Relaxed structures: Mg3MoO6

In Mg3MoO6, every Mo atom was replaced by Cr or W. Each began in the structure of Mg3MoO6, and the atoms and the lattice relaxed within its symmetry.

Mg3MoO6 (R3), relaxed in r2SCAN (VASP):
{"group": "R3", "cell": {"a": 5.118, "c": 13.789}, "sites": [["Mg", "3a", 0, 0, 0.0004], ["Mg", "3a", 0, 0, 0.4958], ["Mg", "3a", 0, 0, 0.785], ["Mo", "3a", 0, 0, 0.2924], ["O", "9b", 0.0015, 0.3674, 0.5602], ["O", "9b", 0.0069, 0.7114, 0.3877]]}

Mg3MoO6 (R3), relaxed in MS2 (VASP):
{"group": "R3", "cell": {"a": 5.122, "c": 13.784}, "sites": [["Mg", "3a", 0, 0, 0.2153], ["Mg", "3a", 0, 0, 0.5044], ["Mg", "3a", 0, 0, 0.9991], ["Mo", "3a", 0, 0, 0.7079], ["O", "9b", 0.0343, 0.3352, 0.7733], ["O", "9b", 0.0447, 0.6735, 0.2789]]}

Mg3MoO6 (R3), relaxed in B1WC (VASP):
{"group": "R3", "cell": {"a": 5.101, "c": 13.705}, "sites": [["Mg", "3a", 0, 0, 0.0014], ["Mg", "3a", 0, 0, 0.4963], ["Mg", "3a", 0, 0, 0.7845], ["Mo", "3a", 0, 0, 0.2922], ["O", "9b", 0, 0.3683, 0.5602], ["O", "9b", 0.0076, 0.7132, 0.3873]]}

Mg3MoO6 (R3), relaxed in optB88-vdW (SIESTA):
{"group": "R3", "cell": {"a": 5.194, "c": 13.906}, "sites": [["Mg", "3a", 0, 0, 0.2158], ["Mg", "3a", 0, 0, 0.5028], ["Mg", "3a", 0, 0, 0.9978], ["Mo", "3a", 0, 0, 0.7077], ["O", "9b", 0.0354, 0.334, 0.7737], ["O", "9b", 0.0461, 0.6745, 0.2793]]}

Mg3CrO6 (R3), relaxed in PBEsol (VASP):
{"group": "R3", "cell": {"a": 5.075, "c": 13.383}, "sites": [["Cr", "3a", 0, 0, 0.7113], ["Mg", "3a", 0, 0, 0.2201], ["Mg", "3a", 0, 0, 0.5056], ["Mg", "3a", 0, 0, 0.9953], ["O", "9b", 0.0142, 0.3848, 0.4379], ["O", "9b", 0.0504, 0.6749, 0.279]]}

Mg3CrO6 (R3), relaxed in MS2 (VASP):
{"group": "R3", "cell": {"a": 5.063, "c": 13.39}, "sites": [["Cr", "3a", 0, 0, 0.2895], ["Mg", "3a", 0, 0, 0.0032], ["Mg", "3a", 0, 0, 0.4944], ["Mg", "3a", 0, 0, 0.7801], ["O", "9b", 0.007, 0.7164, 0.3877], ["O", "9b", 0.0485, 0.3453, 0.8956]]}

Mg3CrO6 (R3), relaxed in B1WC (VASP):
{"group": "R3", "cell": {"a": 5.057, "c": 13.313}, "sites": [["Cr", "3a", 0, 0, 0.7126], ["Mg", "3a", 0, 0, 0.2231], ["Mg", "3a", 0, 0, 0.5066], ["Mg", "3a", 0, 0, 0.9941], ["O", "9b", 0.0162, 0.3858, 0.4367], ["O", "9b", 0.0509, 0.6736, 0.2788]]}

Mg3CrO6 (R3), relaxed in optB88-vdW (SIESTA):
{"group": "R3", "cell": {"a": 5.138, "c": 13.512}, "sites": [["Cr", "3a", 0, 0, 0.2884], ["Mg", "3a", 0, 0, 0.006], ["Mg", "3a", 0, 0, 0.4951], ["Mg", "3a", 0, 0, 0.7789], ["O", "9b", 0.0084, 0.7177, 0.3875], ["O", "9b", 0.0522, 0.348, 0.8953]]}

Mg3WO6 (R3), relaxed in PBEsol (VASP):
{"group": "R3", "cell": {"a": 5.135, "c": 13.825}, "sites": [["Mg", "3a", 0, 0, 0.0005], ["Mg", "3a", 0, 0, 0.2136], ["Mg", "3a", 0, 0, 0.5017], ["O", "9b", 0.0349, 0.3352, 0.7741], ["O", "9b", 0.0453, 0.6752, 0.2797], ["W", "3a", 0, 0, 0.7058]]}

Mg3WO6 (R3), relaxed in MS2 (VASP):
{"group": "R3", "cell": {"a": 5.127, "c": 13.819}, "sites": [["Mg", "3a", 0, 0, 0.0003], ["Mg", "3a", 0, 0, 0.2139], ["Mg", "3a", 0, 0, 0.5026], ["O", "9b", 0.0343, 0.336, 0.7739], ["O", "9b", 0.0445, 0.6743, 0.2794], ["W", "3a", 0, 0, 0.7064]]}

Mg3WO6 (R3), relaxed in B1WC (VASP):
{"group": "R3", "cell": {"a": 5.11, "c": 13.755}, "sites": [["Mg", "3a", 0, 0, 0.4981], ["Mg", "3a", 0, 0, 0.786], ["Mg", "3a", 0, 0, 0.9999], ["O", "9b", 0.0016, 0.3681, 0.5595], ["O", "9b", 0.0083, 0.7125, 0.3869], ["W", "3a", 0, 0, 0.2938]]}

Mg3WO6 (R3), relaxed in optB88-vdW (SIESTA):
{"group": "R3", "cell": {"a": 5.198, "c": 13.939}, "sites": [["Mg", "3a", 0, 0, 0.0009], ["Mg", "3a", 0, 0, 0.4991], ["Mg", "3a", 0, 0, 0.7853], ["O", "9b", 0.001, 0.3687, 0.5593], ["O", "9b", 0.0086, 0.713, 0.3867], ["W", "3a", 0, 0, 0.2937]]}

Mg3CrO6 (R3), held on the lattice of Mg3MoO6, relaxed in r2SCAN (VASP):
{"group": "R3", "cell": {"a": 5.118, "c": 13.788}, "sites": [["Cr", "3a", 0, 0, 0.7112], ["Mg", "3a", 0, 0, 0.2259], ["Mg", "3a", 0, 0, 0.5094], ["Mg", "3a", 0, 0, 0.9969], ["O", "9b", 0.0167, 0.3816, 0.4349], ["O", "9b", 0.0475, 0.6703, 0.2783]]}

Mg3CrO6 (R3), held on the lattice of Mg3MoO6, relaxed in PBEsol (VASP):
{"group": "R3", "cell": {"a": 5.126, "c": 13.781}, "sites": [["Cr", "3a", 0, 0, 0.7116], ["Mg", "3a", 0, 0, 0.2261], ["Mg", "3a", 0, 0, 0.509], ["Mg", "3a", 0, 0, 0.9956], ["O", "9b", 0.0189, 0.3847, 0.435], ["O", "9b", 0.0488, 0.6712, 0.2785]]}

Mg3CrO6 (R3), held on the lattice of Mg3MoO6, relaxed in MS2 (VASP):
{"group": "R3", "cell": {"a": 5.123, "c": 13.784}, "sites": [["Cr", "3a", 0, 0, 0.7108], ["Mg", "3a", 0, 0, 0.227], ["Mg", "3a", 0, 0, 0.509], ["Mg", "3a", 0, 0, 0.9971], ["O", "9b", 0.017, 0.3817, 0.4347], ["O", "9b", 0.0483, 0.6697, 0.2784]]}

Mg3CrO6 (R3), held on the lattice of Mg3MoO6, relaxed in B1WC (VASP):
{"group": "R3", "cell": {"a": 5.101, "c": 13.705}, "sites": [["Cr", "3a", 0, 0, 0.7124], ["Mg", "3a", 0, 0, 0.231], ["Mg", "3a", 0, 0, 0.5098], ["Mg", "3a", 0, 0, 0.995], ["O", "9b", 0.0216, 0.3841, 0.4334], ["O", "9b", 0.0488, 0.669, 0.2782]]}

Mg3CrO6 (R3), held on the lattice of Mg3MoO6, relaxed in optB88-vdW (SIESTA):
{"group": "R3", "cell": {"a": 5.194, "c": 13.904}, "sites": [["Cr", "3a", 0, 0, 0.712], ["Mg", "3a", 0, 0, 0.2274], ["Mg", "3a", 0, 0, 0.5085], ["Mg", "3a", 0, 0, 0.9942], ["O", "9b", 0.0196, 0.3854, 0.4351], ["O", "9b", 0.0495, 0.6713, 0.2785]]}
